Computed properties of KMoOsO6 (P312)

KMoOsO6 was modelled from KCrOsO6 (P312) by replacing Cr by Mo.

Method
r2SCAN: meta-GGA DFT (VASP), gave the structure
HSE06: hybrid DFT (VASP), at the r2SCAN geometry
PBEsol: plane-wave DFT (VASP), relaxed for itself
PET-OMat-S: machine-learned potential, relaxed for itself

Computing times, on virtual CPUs of a shared AMD EPYC server
Method | k-points | One run
r2SCAN (VASP) | 7×7×5 | 3.1 min on 4 CPUs
PBEsol (VASP) | 7×7×5 | 2.5 min on 2 CPUs
SCAN (VASP) | 7×7×5 | 2.7 min on 8 CPUs
HSE06 (VASP) | 4×4×3 | 8.8 min on 16 CPUs
PET-OMat-S | n/a | under 1 s on 1 CPU
One run is the wall time to compute the 9-atom cell from scratch, at fixed geometry with those k-points, plus any analysis of its bands, orbitals and charges, which differs between methods.

Spin-orbit coupling is left out of the properties listed below, though the crystal holds Os. Optical values are for the mean permittivity over polarisations, from direct transitions, broadened by 0.1 eV or more, and lack excitons, local fields and phonons. They have a k-mesh of their own (10×10×8), which can leave them a few per cent off. The onset of absorption is not the band gap. In tests on known crystals, it was typically 23% too low in PBEsol and 8% too low in r2SCAN. Where d or f shells are partly filled, semilocal DFT can put their empty levels several eV too low, or make an insulator a metal, and the spectrum is then far off. Free electrons have Gaussian fillings of 0.2 eV here, and an assumed damping of 0.1 eV. In tests on transparent crystals, the index at 589 nm was typically 11% too high in PBEsol and 6% too high in r2SCAN. In tests on known metals, the reflectance of orange or red light was typically 5 points off, but up to 30 in coloured ones such as copper and gold. In tests on known crystals, the index and extinction at 193 nm were typically 0.1 off, and at times 0.6. A method whose gap is too narrow can find absorption in a crystal that is really transparent at that wavelength. The density of states is a broadened average over interpolated bands, and can be 20% or more from the value at the Fermi level itself. The spins were started parallel, and another order may lie lower.

Structure
The crystal is trigonal (P312). Its primitive cell in extended XYZ format, in Å:
9
Lattice="5.2408 0 0 -2.6204 4.5387 0 0 0 5.8453" pbc="T T T"
O -0.592 4.517 3.993
O -0.995 1.767 3.993
O 1.588 2.793 3.993
O -1.588 2.793 1.852
O 0.592 4.517 1.852
O 0.995 1.767 1.852
K 0 0 0
Mo 0 3.026 2.923
Os 2.62 1.513 2.923

Properties
Property | Method and value
Band gap (eV) | r2SCAN gives 0.25, HSE06 gives 1.27, PBEsol gives 0.00
Formation energy (eV/atom) | r2SCAN gives −1.683
Spin moment per atom (μB) | r2SCAN gives 0.33, HSE06 gives 0.33, PBEsol gives 0.15
Volume per atom (Å³) | r2SCAN gives 15.45, PET-OMat-S gives 16.10
Onset of strong absorption (10 per μm), in eV | r2SCAN gives 1.75
Reflectance at 589 nm (%) | r2SCAN gives 23.9
Refractive index at 589 nm | r2SCAN gives 2.05
Extinction coefficient at 193 nm | r2SCAN gives 0.63
Bulk modulus (GPa) | PET-OMat-S gives 48
Density of states at E_F (states/eV per atom) | PBEsol gives 0.51

The r2SCAN gap is so narrow that the bands may be crossed or inverted.

Stability
At 0 K, PET-OMat-S finds no imaginary vibration in a supercell of 72 atoms.